Relaxed structures: PbAl2ZrO6

In PbAl2ZrO6, every Pb atom was replaced by Mg, Ca or Ba. Each began in the structure of PbAl2ZrO6, and the atoms and the lattice relaxed within its symmetry.

MgAl2ZrO6 (P4/mmm), unstable to distortion according to a learned potential, relaxed in PBEsol (Quantum ESPRESSO):
{"group": "P4/mmm", "cell": {"a": 3.604, "c": 7.337}, "sites": [["Al", "2g", 0, 0, 0.2489], ["Mg", "1c", 0.5, 0.5, 0], ["O", "1a", 0, 0, 0], ["O", "1b", 0, 0, 0.5], ["O", "4i", 0, 0.5, 0.2768], ["Zr", "1d", 0.5, 0.5, 0.5]]}
